Relaxed structures: TiSn2Se6

One point defect at a time was put into TiSn2Se6: Ti vacancy; Sn-on-Ti antisite; F interstitial. The perfect cell has 36 atoms. Its lattice was held, and the atoms relaxed.

A neutral Ti vacancy in TiSn2Se6 (P-3m1), 36-atom cell, relaxed in PBE+D3(BJ) (VASP):
{"group": "C2", "cell": {"a": 12.961, "b": 7.483, "c": 17.807, "beta": 90.0}, "sites": [["Se", "4c", 0.057, 0.7837, 0.9459], ["Se", "4c", 0.0813, 0.7427, 0.5846], ["Se", "4c", 0.082, 0.2432, 0.5851], ["Se", "4c", 0.0852, 0.746, 0.2318], ["Se", "4c", 0.0856, 0.2448, 0.2319], ["Se", "4c", 0.0869, 0.2561, 0.9202], ["Se", "4c", 0.1623, 0.9914, 0.7688], ["Se", "4c", 0.1624, 0.496, 0.7702], ["Se", "4c", 0.1681, 0.5039, 0.0817], ["Se", "4c", 0.1705, 0.9925, 0.4145], ["Se", "4c", 0.1706, 0.4947, 0.4147], ["Se", "4c", 0.1919, 0.0278, 0.0845], ["Sn", "4c", 0.003, 0.9938, 0.3241], ["Sn", "4c", 0.0039, 0.4944, 0.3242], ["Sn", "4c", 0.2472, 0.2438, 0.6785], ["Sn", "4c", 0.2474, 0.7441, 0.6771], ["Ti", "2a", 0, 0.474, 0], ["Ti", "4c", 0.2469, 0.2638, 0.9969]]}

A neutral Sn-on-Ti antisite in TiSn2Se6 (P-3m1), 36-atom cell, relaxed in PBE+D3(BJ) (VASP):
{"group": "P-3m1", "cell": {"a": 7.483, "c": 17.807}, "sites": [["Se", "2d", "1/3", "2/3", 0.2377], ["Se", "2d", "1/3", "2/3", 0.5797], ["Se", "2d", "1/3", "2/3", 0.9182], ["Se", "6i", 0.1666, 0.3331, 0.4199], ["Se", "6i", 0.1668, 0.3337, 0.7627], ["Se", "6i", 0.1764, 0.3527, 0.0836], ["Sn", "1a", 0, 0, 0], ["Sn", "2c", 0, 0, 0.3284], ["Sn", "6i", 0.0006, 0.5003, 0.6713], ["Ti", "3e", 0, 0.5, 0]]}

A neutral F interstitial in TiSn2Se6 (P-3m1), 36-atom cell, relaxed in PBE+D3(BJ) (VASP) (doubtful: the cell, or its vacuum, may be too small for this result):
37
Lattice="7.4829 0 0 -3.7415 6.4804 0 0 0 17.8069" pbc="T T T"
Se 0.047 2.128 1.414
Se 3.804 2.122 1.4
Se -1.829 5.366 1.381
Se 1.907 5.369 1.41
Se 2.072 0.965 4.018
Se 3.941 4.202 4.014
Se 0.075 4.284 4.136
Se 5.703 1.027 4.207
Sn 2.066 3.128 5.535
Sn -3.555 6.37 5.468
Sn -1.726 3.213 5.877
Sn 0.094 6.374 5.881
F 6.581 0.538 7.161
Se 3.823 2.118 7.397
Se -2.033 5.494 7.39
Se 0.343 2.74 7.66
Se 1.551 4.835 7.658
Se 1.825 1.113 10.335
Se 5.565 1.104 10.339
Se 3.688 4.336 10.335
Se -0.129 4.392 10.386
Sn 7.435 0.024 11.959
Sn 3.69 0.052 12.008
Sn 1.803 3.275 11.955
Sn 5.538 3.253 12.006
Se -0.041 2.177 13.586
Se 3.668 2.197 13.613
Se -1.931 5.428 13.605
Se 1.831 5.419 13.587
Se 1.902 1.066 16.318
Se 5.649 1.057 16.303
Se 0.045 4.299 16.309
Se 3.779 4.3 16.319
Ti 1.807 3.211 17.748
Ti 5.554 3.225 17.739
Ti 0.157 6.448 17.761
Ti -3.61 6.48 17.758
